Relaxed structures: Ca3PdAg2

In Ca3PdAg2, every Pd atom was replaced by Cu or Zn. Each began in the structure of Ca3PdAg2, and the atoms and the lattice relaxed within its symmetry.

Ca3PdAg2 (P4/mmm), relaxed in LDA (VASP):
{"group": "P4/mmm", "cell": {"a": 3.523, "c": 10.585}, "sites": [["Ag", "2h", 0.5, 0.5, 0.1733], ["Ca", "1a", 0, 0, 0], ["Ca", "2g", 0, 0, 0.3452], ["Pd", "1d", 0.5, 0.5, 0.5]]}

Ca3PdAg2 (P4/mmm), relaxed in TM (VASP):
{"group": "P4/mmm", "cell": {"a": 3.608, "c": 10.79}, "sites": [["Ag", "2h", 0.5, 0.5, 0.1745], ["Ca", "1a", 0, 0, 0], ["Ca", "2g", 0, 0, 0.3453], ["Pd", "1d", 0.5, 0.5, 0.5]]}

Ca3PdAg2 (P4/mmm), relaxed in MS2 (GPAW):
{"group": "P4/mmm", "cell": {"a": 3.634, "c": 10.845}, "sites": [["Ag", "2h", 0.5, 0.5, 0.1738], ["Ca", "1a", 0, 0, 0], ["Ca", "2g", 0, 0, 0.3449], ["Pd", "1d", 0.5, 0.5, 0.5]]}

Ca3PdAg2 (P4/mmm), relaxed in HSE06 (our DFT code):
{"group": "P4/mmm", "cell": {"a": 3.696, "c": 10.904}, "sites": [["Ag", "2h", 0.5, 0.5, 0.1727], ["Ca", "1a", 0, 0, 0], ["Ca", "2g", 0, 0, 0.3453], ["Pd", "1d", 0.5, 0.5, 0.5]]}

Ca3PdAg2 (P4/mmm), relaxed in BLYP (SIESTA):
{"group": "P4/mmm", "cell": {"a": 3.698, "c": 11.097}, "sites": [["Ag", "2h", 0.5, 0.5, 0.1707], ["Ca", "1a", 0, 0, 0], ["Ca", "2g", 0, 0, 0.3458], ["Pd", "1d", 0.5, 0.5, 0.5]]}

Ca3CuAg2 (P4/mmm), relaxed in PBEsol (our DFT code):
{"group": "P4/mmm", "cell": {"a": 3.579, "c": 10.838}, "sites": [["Ag", "2h", 0.5, 0.5, 0.171], ["Ca", "1a", 0, 0, 0], ["Ca", "2g", 0, 0, 0.3421], ["Cu", "1d", 0.5, 0.5, 0.5]]}

Ca3CuAg2 (P4/mmm), relaxed in HSE06 (our DFT code):
{"group": "P4/mmm", "cell": {"a": 3.707, "c": 11.137}, "sites": [["Ag", "2h", 0.5, 0.5, 0.1703], ["Ca", "1a", 0, 0, 0], ["Ca", "2g", 0, 0, 0.3406], ["Cu", "1d", 0.5, 0.5, 0.5]]}

Ca3CuAg2 (P4/mmm), relaxed in BLYP (SIESTA):
{"group": "P4/mmm", "cell": {"a": 3.691, "c": 11.169}, "sites": [["Ag", "2h", 0.5, 0.5, 0.1703], ["Ca", "1a", 0, 0, 0], ["Ca", "2g", 0, 0, 0.3423], ["Cu", "1d", 0.5, 0.5, 0.5]]}

Ca3ZnAg2 (P4/mmm), relaxed in r2SCAN (our DFT code):
{"group": "P4/mmm", "cell": {"a": 3.652, "c": 11.181}, "sites": [["Ag", "2h", 0.5, 0.5, 0.1674], ["Ca", "1a", 0, 0, 0], ["Ca", "2g", 0, 0, 0.3367], ["Zn", "1d", 0.5, 0.5, 0.5]]}

Ca3ZnAg2 (P4/mmm), relaxed in PBEsol (our DFT code):
{"group": "P4/mmm", "cell": {"a": 3.615, "c": 11.014}, "sites": [["Ag", "2h", 0.5, 0.5, 0.1675], ["Ca", "1a", 0, 0, 0], ["Ca", "2g", 0, 0, 0.3359], ["Zn", "1d", 0.5, 0.5, 0.5]]}

Ca3ZnAg2 (P4/mmm), relaxed in LDA (VASP):
{"group": "P4/mmm", "cell": {"a": 3.557, "c": 10.778}, "sites": [["Ag", "2h", 0.5, 0.5, 0.1672], ["Ca", "1a", 0, 0, 0], ["Ca", "2g", 0, 0, 0.3358], ["Zn", "1d", 0.5, 0.5, 0.5]]}

Ca3ZnAg2 (P4/mmm), relaxed in TM (VASP):
{"group": "P4/mmm", "cell": {"a": 3.633, "c": 11.059}, "sites": [["Ag", "2h", 0.5, 0.5, 0.168], ["Ca", "1a", 0, 0, 0], ["Ca", "2g", 0, 0, 0.3373], ["Zn", "1d", 0.5, 0.5, 0.5]]}

Ca3ZnAg2 (P4/mmm), relaxed in MS2 (GPAW):
{"group": "P4/mmm", "cell": {"a": 3.656, "c": 11.139}, "sites": [["Ag", "2h", 0.5, 0.5, 0.1677], ["Ca", "1a", 0, 0, 0], ["Ca", "2g", 0, 0, 0.3363], ["Zn", "1d", 0.5, 0.5, 0.5]]}

Ca3ZnAg2 (P4/mmm), relaxed in HSE06 (our DFT code):
{"group": "P4/mmm", "cell": {"a": 3.692, "c": 11.475}, "sites": [["Ag", "2h", 0.5, 0.5, 0.168], ["Ca", "1a", 0, 0, 0], ["Ca", "2g", 0, 0, 0.336], ["Zn", "1d", 0.5, 0.5, 0.5]]}

Ca3ZnAg2 (P4/mmm), relaxed in BLYP (SIESTA):
{"group": "P4/mmm", "cell": {"a": 3.728, "c": 11.295}, "sites": [["Ag", "2h", 0.5, 0.5, 0.1663], ["Ca", "1a", 0, 0, 0], ["Ca", "2g", 0, 0, 0.3372], ["Zn", "1d", 0.5, 0.5, 0.5]]}
